LiCuI2 (P4/mmm)

This crystal was built from LiCuCl2 (P4/mmm; itself made from LiCl by substitution) by replacing Cl by I.

How was it computed?
Structure relaxed by PBE in the program Quantum ESPRESSO. Also run on that structure: the hybrid HSE06 (VASP) and all-electron PBEsol+U (Elk; U - J of 7 eV on Cu 3d in the fully localised limit and Gaussian smearing of 0.01 eV). Relaxed separately: the machine-learned potential SevenNet-l3i5.

Computing times, on virtual CPUs of a shared server
Method | k-points | One run
PBE (Quantum ESPRESSO) | 8×8×6 | 2.2 min on 1 CPU
PBEsol+U (Elk) | 8×8×6 | not given
rSCAN (VASP) | 8×8×6 | not given
HSE06 (VASP) | 5×5×3 | not given
SevenNet-l3i5 | n/a | under 1 s on 1 CPU
One run is the wall time to compute the 4-atom cell from scratch, at fixed geometry with those k-points, plus any analysis of its bands, orbitals and charges, which differs between methods.

A machine-learned potential finds that this structure, once disturbed, distorts and gains at least 119 meV per atom. Spin-orbit coupling is left out of the properties listed below, though the crystal holds I. The formation energy's elemental references include the I2 molecule.

Where are the atoms?
The crystal is tetragonal, P4/mmm (No. 123), with a = 4.123 Å, c = 5.878 Å. Its sites are Li 1a (0, 0, 0); I 1b (0, 0, 1/2), 1c (1/2, 1/2, 0); Cu 1d (1/2, 1/2, 1/2). Li has 6 I at 2.92 to 2.94 Å; Cu has 6 I at 2.92 to 2.94 Å.

What does the calculation predict?
Property | Method and value
Band gap (eV) | PBE gives 0.00, HSE06 gives 1.10, PBEsol+U gives 0.67
Formation energy (eV/atom) | PBE gives −0.636, SevenNet-l3i5 gives −0.642
Volume per atom (Å³) | PBE gives 24.99, SevenNet-l3i5 gives 25.10
Bulk modulus (GPa) | SevenNet-l3i5 gives 34
Highest TO phonon at Γ (cm⁻¹) | SevenNet-l3i5 gives 189

It has no band gap in PBE.

What is known of its stability?
At 0 K, PBE in the program VASP finds it unstable, with imaginary vibration at the zone centre (down to 53i cm⁻¹).